Pd2HgNiO4 (C2/m)

Pd2HgNiO4 was modelled from Pd2HgCoO4 (C2/m; itself made from PtCoO2 by substitution) by replacing Co by Ni.

Structure relaxed by LDA in the program VASP. Also run on that structure: revTPSS (VASP). Relaxed separately: the machine-learned potential MACE-MPA-0.

Computing times, on virtual CPUs of a shared server
Method | k-points | One run
LDA (VASP) | 13×6×13 | 2 min on 8 CPUs
revTPSS (VASP) | 13×6×13 | 6 min on 16 CPUs
MACE-MPA-0 | n/a | under 1 s on 1 CPU
One run is the wall time to compute the 8-atom cell from scratch, at fixed geometry with those k-points, plus any analysis of its bands, orbitals and charges, which differs between methods.

The density of states is a broadened average over interpolated bands, and can be 20% or more from the value at the Fermi level itself. The properties listed below are for a state with no moment on Ni.

The crystal is monoclinic (C2/m). Its primitive cell in POSCAR format:
Pd2HgNiO4
1.0
0 2.8788 0
-0.6166 0 5.8804
5.9007 -1.4394 0.0402
O Ni Pd Hg
4 1 2 1
Direct
0.0811 0.1519 0.1622
0.9189 0.8481 0.8378
0.5923 0.7605 0.1846
0.4077 0.2395 0.8154
0.5 0 0
0.755 0.8158 0.51
0.245 0.1842 0.49
0 0.5 0

At 0 K, MACE-MPA-0 finds no imaginary vibration in a supercell of 16 atoms.

Property | Method and value
Formation energy (eV/atom) | LDA gives −0.642
Volume per atom (Å³) | LDA gives 12.50, MACE-MPA-0 gives 14.19
Bulk modulus (GPa) | MACE-MPA-0 gives 81
Density of states at E_F (states/eV per atom) | LDA gives 0.45, revTPSS gives 0.38

It has no band gap in LDA, and the states at the Fermi level are mainly Pd d and O p.